Relaxed structures: Na2SO4

Films of Na2SO4 with (010) faces were cut to different thicknesses. Each has the bulk's composition, and bare surfaces. The in-plane lattice was held at the bulk's, and all atoms relaxed.

Na2SO4 (Fddd), relaxed in LDA (VASP):
{"group": "Fddd", "origin": 2, "cell": {"a": 5.755, "b": 9.539, "c": 12.056}, "sites": [["Na", "16f", 0.125, 0.3089, 0.125], ["O", "32h", 0.0234, 0.2831, 0.9443], ["S", "8b", 0.125, 0.125, 0.625]]}

The (010) surface of Na2SO4 (Fddd), 4.8 Å film, relaxed in LDA (VASP):
14
Lattice="6.6796 0.0001 0 -2.4792 5.1935 0 0 0 17.1264" pbc="T T F"
O 2.211 0.478 6.536
O 1.99 4.715 6.536
Na 0 0 6.881
S 3.34 0 7.352
Na 2.1 2.597 7.895
O 3.79 1.122 8.238
O 0.411 4.071 8.238
O 0.45 1.122 8.888
O 3.75 4.071 8.888
Na -1.24 2.597 9.232
S 0 0 9.774
Na 3.34 0 10.245
O 5.551 0.478 10.591
O -1.35 4.715 10.591

The (010) surface of Na2SO4 (Fddd), 7.1 Å film, relaxed in LDA (VASP):
21
Lattice="6.6796 0.0001 0 -2.4792 5.1935 0 0 0 19.5056" pbc="T T F"
O 2.147 0.221 6.503
O 2.054 4.972 6.503
Na 0 0 6.755
S 3.34 0 7.326
O 3.603 1.176 8.224
Na -1.24 2.597 8.21
O 0.597 4.018 8.224
O 0.374 1.133 8.876
O 3.826 4.06 8.876
Na 2.1 2.597 9.128
S 0 0 9.753
Na 3.34 0 10.377
O 5.563 0.422 10.629
O -1.363 4.772 10.629
O 3.18 2.062 11.282
Na -1.24 2.597 11.295
O 1.02 3.131 11.282
S 2.1 2.597 12.18
Na 0 0 12.75
O 1.522 1.53 13.002
O 2.678 3.664 13.002

The (010) surface of Na2SO4 (Fddd), 9.5 Å film, relaxed in LDA (VASP):
28
Lattice="6.6796 0.0001 0 -2.4792 5.1935 0 0 0 21.8848" pbc="T T F"
O 2.209 0.485 6.348
O 1.991 4.709 6.348
Na 0 0 6.728
S 3.34 0 7.152
O 3.811 1.115 8.043
Na 2.1 2.597 8.027
O 0.389 4.079 8.043
O 0.524 1.079 8.793
Na -1.24 2.597 8.806
O 3.677 4.114 8.793
S 0 0 9.68
Na 3.34 0 10.076
O 5.599 0.577 10.51
O -1.399 4.616 10.51
O 3.181 2.019 11.375
O 1.02 3.174 11.375
Na -1.24 2.597 11.809
S 2.1 2.597 12.205
Na 3.34 0 13.078
O 1.577 1.518 13.092
O 2.624 3.676 13.092
O 4.969 1.482 13.842
O -0.768 3.711 13.842
Na 0 0 13.858
S -1.24 2.597 14.733
Na 2.1 2.597 15.157
O -0.109 2.112 15.537
O 4.309 3.082 15.537

The (010) surface of Na2SO4 (Fddd), 11.9 Å film, relaxed in LDA (VASP):
35
Lattice="6.6796 0.0001 0 -2.4792 5.1935 0 0 0 24.2641" pbc="T T F"
O 2.155 0.266 6.475
O 2.045 4.927 6.475
Na 0 0 6.72
S 3.34 0 7.292
O 3.637 1.165 8.198
O 0.563 4.029 8.198
Na -1.24 2.597 8.388
O 0.41 1.118 8.839
O 3.791 4.075 8.839
Na 2.1 2.597 8.984
S 0 0 9.717
Na 3.34 0 10.295
O 5.568 0.45 10.589
O -1.368 4.744 10.589
O 3.227 2.188 11.257
O 0.974 3.005 11.257
Na -1.24 2.597 11.587
S 2.1 2.597 12.132
Na 0 0 12.677
O 1.709 1.464 13.007
O 2.491 3.729 13.007
O 5.091 1.45 13.675
O -0.89 3.744 13.675
Na 3.34 0 13.969
S -1.24 2.597 14.547
Na 2.1 2.597 15.28
O -0.113 2.212 15.425
O 4.313 2.982 15.425
Na 0 0 15.876
O 2.247 0.501 16.066
O 1.953 4.693 16.066
S 3.34 0 16.972
Na -1.24 2.597 17.544
O 3.878 1.088 17.789
O 0.323 4.105 17.789
